Relaxed structures: Ni2AuSn

Biaxial strain was applied to Ni2AuSn in the (001) plane. Positive strain is tensile. Indices refer to the conventional cell of the ordered crystal (Cmcm). The atoms and the rest of the lattice relaxed, so that the only stress is the imposed one.

Ni2AuSn (Cmcm), -2.4% biaxial strain in the (001) plane, relaxed in PBEsol (VASP):
{"group": "Cmcm", "cell": {"a": 5.92, "b": 8.57, "c": 4.389}, "sites": [["Au", "4c", 0, 0.1257, 0.75], ["Ni", "8g", 0.2268, 0.3936, 0.75], ["Sn", "4c", 0, 0.3462, 0.25]]}

Ni2AuSn (Cmcm), -1.2% biaxial strain in the (001) plane, relaxed in PBEsol (VASP):
{"group": "Cmcm", "cell": {"a": 5.993, "b": 8.675, "c": 4.333}, "sites": [["Au", "4c", 0, 0.1254, 0.75], ["Ni", "8g", 0.2256, 0.3952, 0.75], ["Sn", "4c", 0, 0.3446, 0.25]]}

Ni2AuSn (Cmcm), +1.2% biaxial strain in the (001) plane, relaxed in PBEsol (VASP):
{"group": "Cmcm", "cell": {"a": 6.139, "b": 8.886, "c": 4.228}, "sites": [["Au", "4c", 0, 0.1246, 0.25], ["Ni", "8g", 0.2241, 0.3986, 0.25], ["Sn", "4c", 0, 0.3419, 0.75]]}

Ni2AuSn (Cmcm), +2.4% biaxial strain in the (001) plane, relaxed in PBEsol (VASP):
{"group": "Cmcm", "cell": {"a": 6.212, "b": 8.991, "c": 4.178}, "sites": [["Au", "4c", 0, 0.124, 0.25], ["Ni", "8g", 0.2236, 0.4003, 0.25], ["Sn", "4c", 0, 0.3407, 0.75]]}

Ni2AuSn (Cmcm), +2.4% biaxial strain in the (001) plane, other dimensions held, relaxed in PBEsol (VASP):
{"group": "Cmcm", "cell": {"a": 6.212, "b": 8.991, "c": 4.28}, "sites": [["Au", "4c", 0, 0.1238, 0.25], ["Ni", "8g", 0.223, 0.3991, 0.25], ["Sn", "4c", 0, 0.3414, 0.75]]}
